Relaxed structures: Rh5Ge2Si

Films of Rh5Ge2Si with (100) faces were cut to different thicknesses. Each has the bulk's composition, and bare surfaces. Indices refer to the conventional cell of the ordered crystal (Pbam). The in-plane lattice was held at the bulk's, and all atoms relaxed.

Rh5Ge2Si (Pbam), relaxed in r2SCAN+D3(BJ):
{"group": "Pbam", "cell": {"a": 5.399, "b": 10.234, "c": 3.928}, "sites": [["Ge", "4h", 0.1033, 0.8477, 0.5], ["Rh", "2a", 0, 0, 0], ["Rh", "4g", 0.1494, 0.2861, 0], ["Rh", "4h", 0.166, 0.6036, 0.5], ["Si", "2c", 0, 0.5, 0]]}

The (100) surface of Rh5Ge2Si (Pbam), 5.4 Å film, relaxed in r2SCAN:
16
Lattice="10.3292 0 0 0 3.9245 0 0 0 17.482" pbc="T T F"
Rh 2.295 0 6.583
Rh 9.203 1.962 6.595
Ge 6.842 1.962 7.034
Ge 3.565 1.962 7.258
Si 10.288 0 7.384
Rh 5.146 0 7.686
Rh 1.182 1.962 8.098
Rh 7.961 0 8.257
Rh 2.796 0 9.225
Rh 6.347 1.962 9.384
Rh 10.31 0 9.796
Si 5.123 0 10.098
Ge 8.73 1.962 10.224
Ge 1.677 1.962 10.448
Rh 7.46 0 10.899
Rh 4.038 1.962 10.887

The (100) surface of Rh5Ge2Si (Pbam), 5.4 Å film, relaxed in PBEsol:
16
Lattice="10.2045 0 0 0 3.9545 0 0 0 17.482" pbc="T T F"
Rh 2.292 0 6.626
Rh 9.081 1.977 6.647
Ge 6.711 1.977 7.014
Ge 3.551 1.977 7.33
Si 10.176 0 7.367
Rh 5.091 0 7.707
Rh 1.171 1.977 8.111
Rh 7.848 0 8.247
Rh 2.745 0 9.235
Rh 6.274 1.977 9.371
Rh 10.193 0 9.775
Si 5.073 0 10.115
Ge 8.653 1.977 10.152
Ge 1.609 1.977 10.468
Rh 3.979 1.977 10.835
Rh 7.394 0 10.856

The (100) surface of Rh5Ge2Si (Pbam), 5.4 Å film, relaxed in r2SCAN+D3(BJ):
16
Lattice="10.2551 0 0 0 3.9185 0 0 0 17.482" pbc="T T F"
Rh 2.276 0 6.578
Rh 9.138 1.959 6.582
Ge 6.786 1.959 7.029
Ge 3.543 1.959 7.25
Si 10.213 0 7.384
Rh 5.113 0 7.681
Rh 1.172 1.959 8.102
Rh 7.907 0 8.257
Rh 2.779 0 9.225
Rh 6.299 1.959 9.38
Rh 10.241 0 9.801
Si 5.085 0 10.098
Ge 8.671 1.959 10.232
Ge 1.658 1.959 10.453
Rh 7.403 0 10.904
Rh 4.011 1.959 10.9

The (100) surface of Rh5Ge2Si (Pbam), 8.1 Å film, relaxed in r2SCAN:
24
Lattice="10.3292 0 0 0 3.9245 0 0 0 20.1662" pbc="T T F"
Rh 2.228 0 6.64
Rh 9.128 1.962 6.704
Ge 6.686 1.962 6.936
Si 10.304 0 7.402
Ge 3.461 1.962 7.405
Rh 5.175 0 7.654
Rh 7.957 0 8.244
Rh 1.058 1.962 8.289
Rh 2.892 0 9.202
Rh 6.323 1.962 9.357
Ge 8.791 1.962 9.489
Rh 0 0 10.083
Si 5.165 0 10.083
Ge 1.538 1.962 10.677
Rh 4.006 1.962 10.81
Rh 7.437 0 10.964
Rh 2.372 0 11.922
Rh 9.271 1.962 11.877
Rh 5.154 0 12.512
Si 0.026 0 12.764
Ge 6.869 1.962 12.761
Ge 3.643 1.962 13.23
Rh 8.101 0 13.526
Rh 1.201 1.962 13.462

The (100) surface of Rh5Ge2Si (Pbam), 8.1 Å film, relaxed in PBEsol:
24
Lattice="10.2045 0 0 0 3.9545 0 0 0 20.1662" pbc="T T F"
Rh 2.234 0 6.705
Rh 9.034 1.977 6.795
Ge 6.58 1.977 6.934
Si 10.201 0 7.446
Ge 3.47 1.977 7.436
Rh 5.088 0 7.678
Rh 7.801 0 8.233
Rh 1.083 1.977 8.346
Rh 2.836 0 9.25
Rh 6.247 1.977 9.361
Ge 8.719 1.977 9.417
Rh 0 0 10.083
Si 5.102 0 10.083
Ge 1.486 1.977 10.75
Rh 3.958 1.977 10.805
Rh 7.369 0 10.917
Rh 9.122 1.977 11.82
Rh 2.403 0 11.933
Rh 5.116 0 12.488
Si 0.003 0 12.72
Ge 6.735 1.977 12.73
Ge 3.624 1.977 13.232
Rh 1.171 1.977 13.371
Rh 7.97 0 13.461

The (100) surface of Rh5Ge2Si (Pbam), 8.1 Å film, relaxed in r2SCAN+D3(BJ):
24
Lattice="10.2551 0 0 0 3.9185 0 0 0 20.1662" pbc="T T F"
Rh 2.212 0 6.644
Rh 9.054 1.959 6.683
Ge 6.624 1.959 6.93
Si 10.221 0 7.395
Ge 3.438 1.959 7.412
Rh 5.129 0 7.659
Rh 7.902 0 8.24
Rh 1.036 1.959 8.292
Rh 2.857 0 9.211
Rh 6.277 1.959 9.353
Ge 8.734 1.959 9.487
Rh 0 0 10.083
Si 5.128 0 10.083
Ge 1.521 1.959 10.679
Rh 3.978 1.959 10.813
Rh 7.398 0 10.956
Rh 2.353 0 11.926
Rh 9.219 1.959 11.874
Rh 5.126 0 12.508
Si 0.035 0 12.771
Ge 6.817 1.959 12.754
Ge 3.631 1.959 13.236
Rh 8.043 0 13.522
Rh 1.201 1.959 13.484

The (100) surface of Rh5Ge2Si (Pbam), 10.7 Å film, relaxed in r2SCAN:
32
Lattice="10.3292 0 0 0 3.9245 0 0 0 22.8503" pbc="T T F"
Rh 2.293 0 6.598
Rh 9.16 1.962 6.719
Ge 6.707 1.962 6.914
Ge 3.535 1.962 7.298
Si 0.016 0 7.395
Rh 5.18 0 7.63
Rh 7.933 0 8.222
Rh 1.158 1.962 8.212
Rh 2.919 0 9.226
Rh 6.301 1.962 9.34
Ge 8.821 1.962 9.4
Rh 10.315 0 9.938
Si 5.117 0 10.077
Ge 1.691 1.962 10.543
Rh 7.36 0 10.959
Rh 4.13 1.962 11.057
Rh 9.294 1.962 11.793
Rh 2.195 0 11.892
Ge 6.855 1.962 12.307
Si 10.281 0 12.773
Rh 5.15 0 12.912
Rh 1.136 1.962 13.51
Ge 3.656 1.962 13.45
Rh 8.083 0 13.625
Rh 2.768 0 14.629
Rh 6.323 1.962 14.638
Rh 0.016 0 15.221
Si 5.18 0 15.455
Ge 8.699 1.962 15.552
Ge 1.543 1.962 15.937
Rh 3.995 1.962 16.131
Rh 7.457 0 16.252

The (100) surface of Rh5Ge2Si (Pbam), 10.7 Å film, relaxed in PBEsol:
32
Lattice="10.2045 0 0 0 3.9545 0 0 0 22.8503" pbc="T T F"
Rh 2.284 0 6.68
Rh 9.048 1.977 6.776
Ge 6.601 1.977 6.942
Si 0.021 0 7.422
Ge 3.52 1.977 7.38
Rh 5.106 0 7.689
Rh 7.812 0 8.232
Rh 1.143 1.977 8.272
Rh 2.858 0 9.274
Rh 6.227 1.977 9.374
Ge 8.744 1.977 9.364
Rh 10.196 0 9.977
Si 5.056 0 10.12
Ge 1.621 1.977 10.619
Rh 7.323 0 10.936
Rh 4.077 1.977 11.08
Rh 9.18 1.977 11.771
Rh 2.221 0 11.915
Ge 6.723 1.977 12.232
Si 10.158 0 12.731
Rh 5.094 0 12.873
Rh 1.125 1.977 13.477
Ge 3.641 1.977 13.486
Rh 7.96 0 13.577
Rh 2.71 0 14.619
Rh 6.245 1.977 14.579
Rh 0.004 0 15.162
Si 5.123 0 15.429
Ge 8.622 1.977 15.47
Ge 1.499 1.977 15.909
Rh 3.946 1.977 16.074
Rh 7.386 0 16.171

The (100) surface of Rh5Ge2Si (Pbam), 10.7 Å film, relaxed in r2SCAN+D3(BJ):
32
Lattice="10.2551 0 0 0 3.9185 0 0 0 22.8503" pbc="T T F"
Rh 2.272 0 6.617
Rh 9.09 1.959 6.708
Ge 6.648 1.959 6.916
Ge 3.51 1.959 7.326
Si 0.009 0 7.402
Rh 5.141 0 7.645
Rh 7.885 0 8.226
Rh 1.134 1.959 8.235
Rh 2.891 0 9.241
Rh 6.261 1.959 9.346
Ge 8.771 1.959 9.398
Rh 10.246 0 9.967
Si 5.085 0 10.087
Ge 1.665 1.959 10.565
Rh 7.328 0 10.952
Rh 4.102 1.959 11.058
Rh 9.23 1.959 11.792
Rh 2.201 0 11.898
Ge 6.793 1.959 12.285
Si 10.213 0 12.763
Rh 5.118 0 12.883
Rh 1.133 1.959 13.504
Ge 3.644 1.959 13.453
Rh 8.019 0 13.609
Rh 2.758 0 14.624
Rh 6.261 1.959 14.616
Rh 0.013 0 15.205
Si 5.137 0 15.448
Ge 8.638 1.959 15.525
Ge 1.521 1.959 15.934
Rh 3.963 1.959 16.143
Rh 7.4 0 16.233

The (100) surface of Rh5Ge2Si (Pbam), 13.4 Å film, relaxed in r2SCAN:
40
Lattice="10.3292 0 0 0 3.9245 0 0 0 25.5345" pbc="T T F"
Rh 2.267 0 6.599
Rh 9.128 1.962 6.665
Ge 6.688 1.962 6.893
Ge 3.508 1.962 7.303
Si 10.309 0 7.359
Rh 5.162 0 7.627
Rh 7.942 0 8.208
Rh 1.098 1.962 8.191
Rh 2.889 0 9.222
Rh 6.307 1.962 9.321
Ge 8.824 1.962 9.402
Rh 10.303 0 9.977
Si 5.119 0 10.062
Ge 1.661 1.962 10.514
Rh 7.388 0 10.931
Rh 4.087 1.962 10.971
Rh 9.285 1.962 11.828
Rh 2.165 0 11.927
Ge 6.78 1.962 12.225
Si 0 0 12.767
Rh 5.165 0 12.767
Ge 3.549 1.962 13.309
Rh 8.164 0 13.607
Rh 1.045 1.962 13.707
Rh 2.941 0 14.604
Rh 6.242 1.962 14.564
Ge 8.668 1.962 15.02
Si 5.21 0 15.472
Rh 0.026 0 15.558
Ge 1.505 1.962 16.132
Rh 4.022 1.962 16.214
Rh 7.441 0 16.313
Rh 2.388 0 17.327
Rh 9.231 1.962 17.344
Rh 5.168 0 17.908
Si 0.02 0 18.175
Ge 6.821 1.962 18.231
Ge 3.641 1.962 18.641
Rh 8.063 0 18.936
Rh 1.201 1.962 18.87

The (100) surface of Rh5Ge2Si (Pbam), 13.4 Å film, relaxed in PBEsol:
40
Lattice="10.2045 0 0 0 3.9545 0 0 0 25.5345" pbc="T T F"
Rh 2.252 0 6.698
Rh 9.017 1.977 6.759
Ge 6.578 1.977 6.929
Si 10.187 0 7.419
Ge 3.492 1.977 7.403
Rh 5.083 0 7.694
Rh 7.805 0 8.237
Rh 1.091 1.977 8.273
Rh 2.82 0 9.288
Rh 6.218 1.977 9.364
Ge 8.732 1.977 9.382
Rh 10.174 0 10.021
Si 5.047 0 10.113
Ge 1.578 1.977 10.617
Rh 7.331 0 10.927
Rh 4.024 1.977 11.011
Rh 9.175 1.977 11.827
Rh 2.177 0 11.961
Ge 6.657 1.977 12.166
Si 0 0 12.767
Rh 5.102 0 12.767
Ge 3.548 1.977 13.368
Rh 8.028 0 13.573
Rh 1.03 1.977 13.708
Rh 6.18 1.977 14.523
Rh 2.873 0 14.608
Ge 8.626 1.977 14.917
Si 5.158 0 15.422
Rh 0.031 0 15.513
Rh 7.385 0 16.247
Ge 1.472 1.977 16.152
Rh 3.987 1.977 16.17
Rh 2.399 0 17.297
Rh 9.113 1.977 17.261
Rh 5.122 0 17.84
Si 0.017 0 18.116
Ge 6.713 1.977 18.131
Ge 3.627 1.977 18.605
Rh 7.952 0 18.836
Rh 1.187 1.977 18.776

The (100) surface of Rh5Ge2Si (Pbam), 13.4 Å film, relaxed in r2SCAN+D3(BJ):
40
Lattice="10.2551 0 0 0 3.9185 0 0 0 25.5345" pbc="T T F"
Rh 2.242 0 6.631
Rh 9.053 1.959 6.655
Ge 6.626 1.959 6.901
Ge 3.478 1.959 7.345
Si 10.223 0 7.367
Rh 5.121 0 7.647
Rh 7.896 0 8.222
Rh 1.06 1.959 8.226
Rh 2.859 0 9.248
Rh 6.266 1.959 9.332
Ge 8.775 1.959 9.411
Rh 10.231 0 10.029
Si 5.086 0 10.073
Ge 1.639 1.959 10.546
Rh 7.348 0 10.932
Rh 4.065 1.959 10.986
Rh 9.21 1.959 11.841
Rh 2.17 0 11.939
Ge 6.711 1.959 12.207
Si 0 0 12.767
Rh 5.128 0 12.767
Ge 3.544 1.959 13.328
Rh 8.085 0 13.595
Rh 1.045 1.959 13.694
Rh 6.19 1.959 14.548
Rh 2.907 0 14.602
Ge 8.616 1.959 14.988
Rh 0.024 0 15.505
Si 5.169 0 15.461
Ge 1.48 1.959 16.123
Rh 3.989 1.959 16.203
Rh 7.396 0 16.286
Rh 2.359 0 17.312
Rh 9.196 1.959 17.308
Rh 5.134 0 17.888
Si 0.032 0 18.168
Ge 6.778 1.959 18.19
Ge 3.629 1.959 18.634
Rh 8.013 0 18.904
Rh 1.202 1.959 18.88
